Orthorhombic La5Ga from first principles

The starting structure is a calculated one from the Alexandria database (agm001193353).

Method
The geometry is from r2SCAN (our DFT code, 500 eV cutoff) under symmetry constraints. Values from PBEsol (our DFT code) follow a separate relaxation.

Computing times, on virtual CPUs of a shared AMD EPYC server
Method | k-points | One run
r2SCAN (our DFT code) | 8×8×7 | 97 s on 1 CPU
PBEsol (our DFT code) | 8×8×7 | 57 s on 1 CPU
r2SCAN+D3(BJ)-ATM (our DFT code) | 8×8×7 | 47 s on 1 CPU
TM (VASP) | 8×8×7 | not given
HSE06 (our DFT code) | 7×7×6 | 52 s on 6 CPUs
One run is the wall time to compute the 6-atom cell from scratch, at fixed geometry with those k-points, plus any analysis of its bands, orbitals and charges, which differs between methods.

The plasma energy is the unscreened one, from the bands' slopes on the Fermi surface, which was sampled on a fine grid of its own, and not on the k-mesh. It is not the plasmon's energy, which is shifted by transitions between bands. Among metals that have been measured, Drude fits to optical data mostly come within 10% of such values for simple and noble metals. They are up to about 40% lower for transition metals and their compounds, and lower still for strongly correlated ones. The mean over directions is a root mean square. The product ρλ of resistivity and mean free path follows from the Fermi surface alone, which was sampled on a fine grid of its own, and not on the k-mesh. It assumes one mean free path λ for all electrons, and gives neither ρ nor λ by itself. The smaller it is, the less resistivity a thin film's or wire's surfaces add. As a guide to real films it is rough: among metals that have been measured, fits to resistivity against thickness match it for some, and are larger for most, at times tenfold. The mean over directions is a harmonic one.

Properties
Property | Method and value
Formation energy (eV/atom) | r2SCAN gives −0.172, PBEsol gives −0.157
Volume per atom (Å³) | r2SCAN gives 32.32, PBEsol gives 29.82
Drude plasma energy (mean over directions), in eV | r2SCAN gives 3.55, PBEsol gives 3.65
Resistivity times mean free path, ρλ (mean over directions), in 10⁻¹⁶ Ω m² | r2SCAN gives 15.8, PBEsol gives 14.5

It has no band gap in r2SCAN, and the states at the Fermi level are mainly La d. It has none in HSE06 either. LDA in the program GPAW has no result, as it didn't converge within the allowed steps.

Stability
At 0 K, the machine-learned potential PET-OMat-S finds no imaginary vibration in a supercell of 48 atoms.

Structure
The crystal is orthorhombic (Cmmm). Its primitive cell in POSCAR format:
La5Ga
1.0
2.5175 -8.137 0
2.5175 8.137 0
0 0 4.7328
Ga La
1 5
Direct
0.5 0.5 0.5
0 0 0
0.6452 0.3548 0
0.3548 0.6452 0
0.8264 0.1736 0.5
0.1736 0.8264 0.5